Relaxed structures: IrSbAs

Films of IrSbAs with (001) faces were cut to different thicknesses. Each has the bulk's composition, and bare surfaces. Indices refer to the conventional cell of the ordered crystal (P21/c). The in-plane lattice was held at the bulk's, and all atoms relaxed.

IrSbAs (P21/c), relaxed in r2SCAN:
{"group": "P2_1/c", "cell": {"a": 6.383, "b": 6.344, "c": 6.441, "beta": 113.64}, "sites": [["As", "4e", 0.1524, 0.6359, 0.3226], ["Ir", "4e", 0.2152, 0.5081, 0.704], ["Sb", "4e", 0.346, 0.1277, 0.6301]]}

IrSbAs (P21/c), relaxed in PBEsol:
{"group": "P2_1/c", "cell": {"a": 6.352, "b": 6.317, "c": 6.418, "beta": 113.94}, "sites": [["As", "4e", 0.1527, 0.6369, 0.3215], ["Ir", "4e", 0.2145, 0.5083, 0.7026], ["Sb", "4e", 0.346, 0.1289, 0.6292]]}

The (001) surface of IrSbAs (P21/c), 5.9 Å film, relaxed in r2SCAN:
12
Lattice="6.3826 0 0 0 6.3439 0 0 0 17.3501" pbc="T T F"
Sb 0.544 0.843 6.668
As 3.665 2.264 6.97
Ir 5.844 3.124 7.143
As 5.071 5.41 7.48
Ir 2.827 0.141 7.608
Sb 1.835 4.038 7.695
Sb 5.697 2.305 9.655
Ir 4.705 6.203 9.742
As 2.461 0.934 9.87
Ir 1.689 3.22 10.207
As 3.867 4.08 10.38
Sb 0.606 5.501 10.682

The (001) surface of IrSbAs (P21/c), 5.9 Å film, relaxed in PBEsol:
12
Lattice="6.3527 0 0 0 6.3172 0 0 0 17.3501" pbc="T T F"
Sb 0.543 0.837 6.704
As 3.654 2.246 6.993
Ir 5.822 3.112 7.144
As 5.041 5.374 7.47
Ir 2.818 0.132 7.621
Sb 1.827 4.026 7.697
Sb 5.67 2.291 9.653
Ir 4.678 6.186 9.729
As 2.455 0.943 9.88
Ir 1.674 3.205 10.206
As 3.843 4.071 10.357
Sb 0.601 5.48 10.646

The (001) surface of IrSbAs (P21/c), 8.8 Å film, relaxed in r2SCAN:
18
Lattice="6.3826 0 0 0 6.3439 0 0 0 20.2828" pbc="T T F"
Sb 0.543 0.858 6.611
As 3.642 2.286 6.886
Ir 5.821 3.169 7.103
As 5.064 5.454 7.493
Ir 2.828 0.142 7.556
Sb 1.842 4.016 7.796
Sb 5.667 2.314 9.509
As 2.339 0.86 9.762
Ir 4.61 6.276 9.852
Ir 1.614 3.104 10.431
As 3.885 4.032 10.521
Sb 0.557 5.486 10.774
Sb 4.382 0.844 12.487
Ir 3.396 3.314 12.727
As 1.16 2.282 12.79
Ir 0.403 6.341 13.18
As 2.582 5.458 13.397
Sb 5.681 4.03 13.672

The (001) surface of IrSbAs (P21/c), 8.8 Å film, relaxed in PBEsol:
18
Lattice="6.3527 0 0 0 6.3172 0 0 0 20.2828" pbc="T T F"
Sb 0.559 0.862 6.658
As 3.64 2.272 6.914
Ir 5.81 3.161 7.106
As 5.05 5.424 7.491
Ir 2.833 0.134 7.575
Sb 1.842 4.004 7.827
Sb 5.647 2.297 9.512
As 2.327 0.864 9.777
Ir 4.589 6.249 9.842
Ir 1.606 3.09 10.441
As 3.867 4.023 10.505
Sb 0.548 5.456 10.77
Sb 4.352 0.846 12.456
Ir 3.362 3.293 12.708
As 1.144 2.265 12.792
Ir 0.385 0.002 13.177
As 2.555 5.43 13.369
Sb 5.636 4.02 13.625

The (001) surface of IrSbAs (P21/c), 11.7 Å film, relaxed in r2SCAN:
24
Lattice="6.3826 0 0 0 6.3439 0 0 0 23.2156" pbc="T T F"
Sb 0.52 0.85 6.63
As 3.626 2.28 6.867
Ir 5.807 3.157 7.097
Ir 2.814 0.135 7.546
As 5.037 5.433 7.489
Sb 1.822 4.018 7.787
Sb 5.634 2.327 9.506
As 2.308 0.87 9.736
Ir 4.589 6.271 9.852
Ir 1.598 3.124 10.412
As 3.864 4.026 10.536
Sb 0.561 5.53 10.836
Sb 4.354 0.814 12.379
As 1.052 2.318 12.679
Ir 3.317 3.22 12.804
Ir 0.327 0.073 13.363
As 2.608 5.474 13.48
Sb 5.664 4.017 13.709
Sb 3.093 2.326 15.429
As 6.261 0.911 15.727
Ir 2.102 6.209 15.67
Ir 5.491 3.187 16.118
As 1.289 4.064 16.349
Sb 4.396 5.494 16.585

The (001) surface of IrSbAs (P21/c), 11.7 Å film, relaxed in PBEsol:
24
Lattice="6.3527 0 0 0 6.3172 0 0 0 23.2156" pbc="T T F"
Sb 0.544 0.849 6.687
As 3.634 2.263 6.899
Ir 5.806 3.146 7.112
As 5.034 5.399 7.503
Ir 2.83 0.125 7.574
Sb 1.834 4.004 7.823
Sb 5.624 2.307 9.519
As 2.306 0.873 9.758
Ir 4.578 6.24 9.852
Ir 1.6 3.112 10.427
As 3.857 4.014 10.534
Sb 0.562 5.5 10.847
Sb 4.331 0.817 12.368
As 1.036 2.303 12.682
Ir 3.293 3.205 12.789
Ir 0.314 0.077 13.363
As 2.587 5.444 13.458
Sb 5.622 4.011 13.696
Sb 3.059 2.314 15.393
Ir 2.062 6.192 15.641
As 6.211 0.918 15.713
Ir 5.439 3.171 16.104
As 1.259 4.055 16.317
Sb 4.349 5.469 16.529

The (001) surface of IrSbAs (P21/c), 14.7 Å film, relaxed in r2SCAN:
30
Lattice="6.3826 0 0 0 6.3439 0 0 0 26.1483" pbc="T T F"
Sb 0.509 0.855 6.624
As 3.613 2.284 6.854
Ir 5.794 3.164 7.083
Ir 2.802 0.137 7.536
As 5.025 5.438 7.473
Sb 1.813 4.021 7.784
Sb 5.621 2.333 9.493
As 2.295 0.869 9.726
Ir 4.58 6.276 9.841
Ir 1.589 3.127 10.405
As 3.853 4.036 10.534
Sb 0.548 5.523 10.829
Sb 4.326 0.805 12.366
As 1.021 2.312 12.655
Ir 3.297 3.227 12.801
Ir 0.31 0.055 13.347
As 2.587 5.484 13.493
Sb 5.664 3.977 13.782
Sb 3.059 2.351 15.32
As 6.137 0.864 15.614
Ir 2.018 6.299 15.744
Ir 5.41 3.104 16.307
As 1.313 4.041 16.422
Sb 4.369 5.505 16.656
Sb 1.795 0.849 18.364
Ir 0.806 3.308 18.612
As 4.965 2.266 18.676
Ir 4.196 6.336 19.065
As 6.377 5.456 19.294
Sb 3.099 4.027 19.524

The (001) surface of IrSbAs (P21/c), 14.7 Å film, relaxed in PBEsol:
30
Lattice="6.3527 0 0 0 6.3172 0 0 0 26.1483" pbc="T T F"
Sb 0.538 0.856 6.691
As 3.628 2.27 6.899
Ir 5.8 3.155 7.106
As 5.028 5.406 7.493
Ir 2.824 0.13 7.573
Sb 1.83 4.01 7.829
Sb 5.619 2.313 9.515
As 2.301 0.873 9.758
Ir 4.577 6.247 9.85
Ir 1.599 3.116 10.429
As 3.854 4.025 10.542
Sb 0.557 5.494 10.848
Sb 4.312 0.81 12.363
As 1.014 2.297 12.667
Ir 3.283 3.215 12.795
Ir 0.308 0.056 13.353
As 2.576 5.456 13.482
Sb 5.631 3.969 13.785
Sb 3.033 2.335 15.301
As 6.089 0.867 15.606
Ir 1.991 6.275 15.719
Ir 5.366 3.088 16.298
As 1.29 4.032 16.39
Sb 4.324 5.472 16.634
Sb 1.761 0.852 18.32
Ir 0.766 3.289 18.575
As 4.915 2.247 18.655
Ir 4.143 6.314 19.042
As 6.315 5.428 19.249
Sb 3.052 4.015 19.457
